Relaxed structures: Ge2SiC

A uniaxial stress strained Ge2SiC along [110]. Positive strain is tensile. Indices refer to the conventional cell of the ordered crystal (P-4m2). On the cubic axes of the simpler crystal in which C and Si aren't told apart, [110] is of the type <100>. The atoms and the rest of the lattice relaxed, so that the only stress is the imposed one.

Ge2SiC (P-4m2), +0.75% uniaxial strain along [110], relaxed in r2SCAN (VASP):
{"group": "C222", "cell": {"a": 5.039, "b": 5.086, "c": 5.138}, "sites": [["C", "2d", 0, 0, 0.5], ["Ge", "4k", 0.25, 0.25, 0.712], ["Si", "2b", 0, 0.5, 0]]}

Ge2SiC (P-4m2), +0.75% uniaxial strain along [110], relaxed in PBEsol (Quantum ESPRESSO):
{"group": "C222", "cell": {"a": 5.019, "b": 5.067, "c": 5.135}, "sites": [["C", "2d", 0, 0, 0.5], ["Ge", "4k", 0.25, 0.25, 0.71], ["Si", "2b", 0, 0.5, 0]]}

Ge2SiC (P-4m2), +0.75% uniaxial strain along [110], relaxed in LDA (GPAW):
{"group": "C222", "cell": {"a": 4.988, "b": 5.037, "c": 5.112}, "sites": [["C", "2d", 0, 0, 0.5], ["Ge", "4k", 0.25, 0.25, 0.7094], ["Si", "2b", 0, 0.5, 0]]}

Ge2SiC (P-4m2), +1.5% uniaxial strain along [110], relaxed in r2SCAN (VASP):
{"group": "C222", "cell": {"a": 5.03, "b": 5.124, "c": 5.129}, "sites": [["C", "2d", 0, 0, 0.5], ["Ge", "4k", 0.25, 0.25, 0.7121], ["Si", "2b", 0, 0.5, 0]]}

Ge2SiC (P-4m2), +1.5% uniaxial strain along [110], relaxed in PBEsol (Quantum ESPRESSO):
{"group": "C222", "cell": {"a": 5.008, "b": 5.105, "c": 5.126}, "sites": [["C", "2d", 0, 0, 0.5], ["Ge", "4k", 0.25, 0.25, 0.7101], ["Si", "2b", 0, 0.5, 0]]}

Ge2SiC (P-4m2), +1.5% uniaxial strain along [110], relaxed in LDA (GPAW):
{"group": "C222", "cell": {"a": 4.977, "b": 5.075, "c": 5.103}, "sites": [["C", "2d", 0, 0, 0.5], ["Ge", "4k", 0.25, 0.25, 0.7095], ["Si", "2b", 0, 0.5, 0]]}

Ge2SiC (P-4m2), +2.25% uniaxial strain along [110], relaxed in r2SCAN (VASP):
{"group": "C222", "cell": {"a": 5.021, "b": 5.162, "c": 5.122}, "sites": [["C", "2d", 0, 0, 0.5], ["Ge", "4k", 0.25, 0.25, 0.7122], ["Si", "2b", 0, 0.5, 0]]}

Ge2SiC (P-4m2), +2.25% uniaxial strain along [110], relaxed in PBEsol (Quantum ESPRESSO):
{"group": "C222", "cell": {"a": 4.997, "b": 5.143, "c": 5.118}, "sites": [["C", "2d", 0, 0, 0.5], ["Ge", "4k", 0.25, 0.25, 0.7101], ["Si", "2b", 0, 0.5, 0]]}

Ge2SiC (P-4m2), +2.25% uniaxial strain along [110], relaxed in LDA (GPAW):
{"group": "C222", "cell": {"a": 4.966, "b": 5.112, "c": 5.095}, "sites": [["C", "2d", 0, 0, 0.5], ["Ge", "4k", 0.25, 0.25, 0.7096], ["Si", "2b", 0, 0.5, 0]]}

Ge2SiC (P-4m2), +2.25% uniaxial strain along [110], other dimensions held, relaxed in r2SCAN (VASP):
{"group": "C222", "cell": {"a": 5.048, "b": 5.162, "c": 5.147}, "sites": [["C", "2d", 0, 0, 0.5], ["Ge", "4k", 0.25, 0.25, 0.7125], ["Si", "2b", 0, 0.5, 0]]}

Ge2SiC (P-4m2), +2.25% uniaxial strain along [110], other dimensions held, relaxed in PBEsol (Quantum ESPRESSO):
{"group": "C222", "cell": {"a": 5.03, "b": 5.143, "c": 5.144}, "sites": [["C", "2d", 0, 0, 0.5], ["Ge", "4k", 0.25, 0.25, 0.7104], ["Si", "2b", 0, 0.5, 0]]}

Ge2SiC (P-4m2), +2.25% uniaxial strain along [110], other dimensions held, relaxed in LDA (GPAW):
{"group": "C222", "cell": {"a": 5.0, "b": 5.112, "c": 5.122}, "sites": [["C", "2d", 0, 0, 0.5], ["Ge", "4k", 0.25, 0.25, 0.7099], ["Si", "2b", 0, 0.5, 0]]}
